Relaxed structures: Ti3RhZn2

In Ti3RhZn2, one Zn atom in 8 (next to 1 Rh, 9 Ti and 4 Zn) was replaced by Li, Cd or Hg. All runs used one cell of 24 atoms, in which the atoms and the lattice relaxed.

Ti3RhZn2 (P4mm), relaxed in HSE06:
{"group": "P4mm", "cell": {"a": 3.128, "c": 9.357}, "sites": [["Rh", "1b", 0.5, 0.5, 0.8573], ["Ti", "1a", 0, 0, 0.3438], ["Ti", "1a", 0, 0, 0.9986], ["Ti", "1b", 0.5, 0.5, 0.5231], ["Zn", "1a", 0, 0, 0.6971], ["Zn", "1b", 0.5, 0.5, 0.171]]}

Ti3RhZn2 (P4mm), relaxed in HISS:
{"group": "P4mm", "cell": {"a": 3.116, "c": 9.315}, "sites": [["Rh", "1b", 0.5, 0.5, 0.857], ["Ti", "1a", 0, 0, 0.3439], ["Ti", "1a", 0, 0, 0.9989], ["Ti", "1b", 0.5, 0.5, 0.5232], ["Zn", "1a", 0, 0, 0.6968], ["Zn", "1b", 0.5, 0.5, 0.1711]]}

Li substituting for Zn (next to 1 Rh, 9 Ti and 4 Zn) in Ti3RhZn2 (P4mm), 1 in 8, relaxed in r2SCAN:
{"group": "I4mm", "cell": {"a": 6.251, "c": 18.723}, "sites": [["Li", "2a", 0, 0, 0.6677], ["Rh", "2a", 0, 0, 0.322], ["Rh", "2a", 0, 0, 0.822], ["Rh", "4b", 0, 0.5, 0.3221], ["Ti", "2a", 0, 0, 0.4849], ["Ti", "2a", 0, 0, 0.9898], ["Ti", "4b", 0, 0.5, 0.4873], ["Ti", "8c", 0.2456, 0.2456, 0.5784], ["Ti", "8c", 0.2489, 0.2489, 0.2506], ["Zn", "2a", 0, 0, 0.1619], ["Zn", "4b", 0, 0.5, 0.1644], ["Zn", "8c", 0.2478, 0.2478, 0.9016]]}

Li substituting for Zn (next to 1 Rh, 9 Ti and 4 Zn) in Ti3RhZn2 (P4mm), 1 in 8, relaxed in PBEsol:
{"group": "I4mm", "cell": {"a": 6.204, "c": 18.609}, "sites": [["Li", "2a", 0, 0, 0.6676], ["Rh", "2a", 0, 0, 0.322], ["Rh", "2a", 0, 0, 0.8223], ["Rh", "4b", 0, 0.5, 0.3221], ["Ti", "2a", 0, 0, 0.4852], ["Ti", "2a", 0, 0, 0.99], ["Ti", "4b", 0, 0.5, 0.4875], ["Ti", "8c", 0.2456, 0.2456, 0.5784], ["Ti", "8c", 0.2489, 0.2489, 0.2501], ["Zn", "2a", 0, 0, 0.1618], ["Zn", "4b", 0, 0.5, 0.1642], ["Zn", "8c", 0.248, 0.248, 0.9018]]}

Li substituting for Zn (next to 1 Rh, 9 Ti and 4 Zn) in Ti3RhZn2 (P4mm), 1 in 8, relaxed in HSE06:
{"group": "I4mm", "cell": {"a": 6.223, "c": 18.936}, "sites": [["Li", "2a", 0, 0, 0.668], ["Rh", "2a", 0, 0, 0.3202], ["Rh", "2a", 0, 0, 0.8207], ["Rh", "4b", 0, 0.5, 0.3209], ["Ti", "2a", 0, 0, 0.4863], ["Ti", "2a", 0, 0, 0.9916], ["Ti", "4b", 0, 0.5, 0.4888], ["Ti", "8c", 0.2447, 0.2447, 0.5783], ["Ti", "8c", 0.2492, 0.2492, 0.2508], ["Zn", "2a", 0, 0, 0.1622], ["Zn", "4b", 0, 0.5, 0.1648], ["Zn", "8c", 0.2479, 0.2479, 0.9009]]}

Cd substituting for Zn (next to 1 Rh, 9 Ti and 4 Zn) in Ti3RhZn2 (P4mm), 1 in 8, relaxed in r2SCAN:
{"group": "I4mm", "cell": {"a": 6.328, "c": 18.55}, "sites": [["Cd", "2a", 0, 0, 0.6612], ["Rh", "2a", 0, 0, 0.324], ["Rh", "2a", 0, 0, 0.8248], ["Rh", "4b", 0, 0.5, 0.3234], ["Ti", "2a", 0, 0, 0.4878], ["Ti", "2a", 0, 0, 0.9829], ["Ti", "4b", 0, 0.5, 0.4859], ["Ti", "8c", 0.2419, 0.2419, 0.0756], ["Ti", "8c", 0.2475, 0.2475, 0.2528], ["Zn", "2a", 0, 0, 0.1663], ["Zn", "4b", 0, 0.5, 0.1639], ["Zn", "8c", 0.248, 0.248, 0.4028]]}

Cd substituting for Zn (next to 1 Rh, 9 Ti and 4 Zn) in Ti3RhZn2 (P4mm), 1 in 8, relaxed in PBEsol:
{"group": "I4mm", "cell": {"a": 6.282, "c": 18.434}, "sites": [["Cd", "2a", 0, 0, 0.6607], ["Rh", "2a", 0, 0, 0.3239], ["Rh", "2a", 0, 0, 0.825], ["Rh", "4b", 0, 0.5, 0.3235], ["Ti", "2a", 0, 0, 0.4884], ["Ti", "2a", 0, 0, 0.9827], ["Ti", "4b", 0, 0.5, 0.4862], ["Ti", "8c", 0.2413, 0.2413, 0.0755], ["Ti", "8c", 0.2478, 0.2478, 0.2525], ["Zn", "2a", 0, 0, 0.1667], ["Zn", "4b", 0, 0.5, 0.1638], ["Zn", "8c", 0.2476, 0.2476, 0.4029]]}

Cd substituting for Zn (next to 1 Rh, 9 Ti and 4 Zn) in Ti3RhZn2 (P4mm), 1 in 8, relaxed in HSE06:
{"group": "I4mm", "cell": {"a": 6.299, "c": 18.775}, "sites": [["Cd", "2a", 0, 0, 0.6619], ["Rh", "2a", 0, 0, 0.3226], ["Rh", "2a", 0, 0, 0.8234], ["Rh", "4b", 0, 0.5, 0.3221], ["Ti", "2a", 0, 0, 0.4888], ["Ti", "2a", 0, 0, 0.9846], ["Ti", "4b", 0, 0.5, 0.4872], ["Ti", "8c", 0.2429, 0.2429, 0.0754], ["Ti", "8c", 0.2477, 0.2477, 0.2534], ["Zn", "2a", 0, 0, 0.1664], ["Zn", "4b", 0, 0.5, 0.1643], ["Zn", "8c", 0.2482, 0.2482, 0.4021]]}

Hg substituting for Zn (next to 1 Rh, 9 Ti and 4 Zn) in Ti3RhZn2 (P4mm), 1 in 8, relaxed in r2SCAN:
{"group": "I4mm", "cell": {"a": 6.336, "c": 18.502}, "sites": [["Hg", "2a", 0, 0, 0.6605], ["Rh", "2a", 0, 0, 0.3238], ["Rh", "2a", 0, 0, 0.8265], ["Rh", "4b", 0, 0.5, 0.3231], ["Ti", "2a", 0, 0, 0.4884], ["Ti", "2a", 0, 0, 0.9818], ["Ti", "4b", 0, 0.5, 0.486], ["Ti", "8c", 0.2403, 0.2403, 0.0753], ["Ti", "8c", 0.2476, 0.2476, 0.253], ["Zn", "2a", 0, 0, 0.167], ["Zn", "4b", 0, 0.5, 0.1635], ["Zn", "8c", 0.2468, 0.2468, 0.403]]}

Hg substituting for Zn (next to 1 Rh, 9 Ti and 4 Zn) in Ti3RhZn2 (P4mm), 1 in 8, relaxed in PBEsol:
{"group": "I4mm", "cell": {"a": 6.293, "c": 18.369}, "sites": [["Hg", "2a", 0, 0, 0.6597], ["Rh", "2a", 0, 0, 0.3237], ["Rh", "2a", 0, 0, 0.8265], ["Rh", "4b", 0, 0.5, 0.3232], ["Ti", "2a", 0, 0, 0.4891], ["Ti", "2a", 0, 0, 0.9816], ["Ti", "4b", 0, 0.5, 0.4862], ["Ti", "8c", 0.2396, 0.2396, 0.0752], ["Ti", "8c", 0.248, 0.248, 0.2526], ["Zn", "2a", 0, 0, 0.1674], ["Zn", "4b", 0, 0.5, 0.1634], ["Zn", "8c", 0.2464, 0.2464, 0.4032]]}

Hg substituting for Zn (next to 1 Rh, 9 Ti and 4 Zn) in Ti3RhZn2 (P4mm), 1 in 8, relaxed in HSE06:
{"group": "I4mm", "cell": {"a": 6.308, "c": 18.707}, "sites": [["Hg", "2a", 0, 0, 0.6619], ["Rh", "2a", 0, 0, 0.3229], ["Rh", "2a", 0, 0, 0.8247], ["Rh", "4b", 0, 0.5, 0.3217], ["Ti", "2a", 0, 0, 0.489], ["Ti", "2a", 0, 0, 0.9834], ["Ti", "4b", 0, 0.5, 0.4871], ["Ti", "8c", 0.2408, 0.2408, 0.0751], ["Ti", "8c", 0.2471, 0.2471, 0.2536], ["Zn", "2a", 0, 0, 0.167], ["Zn", "4b", 0, 0.5, 0.1639], ["Zn", "8c", 0.2475, 0.2475, 0.4024]]}

Hg substituting for Zn (next to 1 Rh, 9 Ti and 4 Zn) in Ti3RhZn2 (P4mm), 1 in 8, relaxed in HISS:
{"group": "I4mm", "cell": {"a": 6.283, "c": 18.639}, "sites": [["Hg", "2a", 0, 0, 0.6625], ["Rh", "2a", 0, 0, 0.3231], ["Rh", "2a", 0, 0, 0.8248], ["Rh", "4b", 0, 0.5, 0.3217], ["Ti", "2a", 0, 0, 0.4886], ["Ti", "2a", 0, 0, 0.9837], ["Ti", "4b", 0, 0.5, 0.4871], ["Ti", "8c", 0.2412, 0.2412, 0.075], ["Ti", "8c", 0.2465, 0.2465, 0.2535], ["Zn", "2a", 0, 0, 0.1665], ["Zn", "4b", 0, 0.5, 0.1638], ["Zn", "8c", 0.2478, 0.2478, 0.4024]]}
